Relaxed structures: CdZn3O4

In CdZn3O4, every Zn atom was replaced by Mg, Co or Cu. Each began in the structure of CdZn3O4, and the atoms and the lattice relaxed within its symmetry.

CdMg3O4 (P3m1), relaxed in PBE (VASP):
{"group": "P3m1", "cell": {"a": 3.365, "c": 10.866}, "sites": [["Cd", "1a", 0, 0, 0.7441], ["Mg", "1a", 0, 0, 0.2512], ["Mg", "1c", "2/3", "1/3", 0.0157], ["Mg", "1c", "2/3", "1/3", 0.4864], ["O", "1a", 0, 0, 0.0687], ["O", "1a", 0, 0, 0.5364], ["O", "1c", "2/3", "1/3", 0.3037], ["O", "1c", "2/3", "1/3", 0.8332]]}
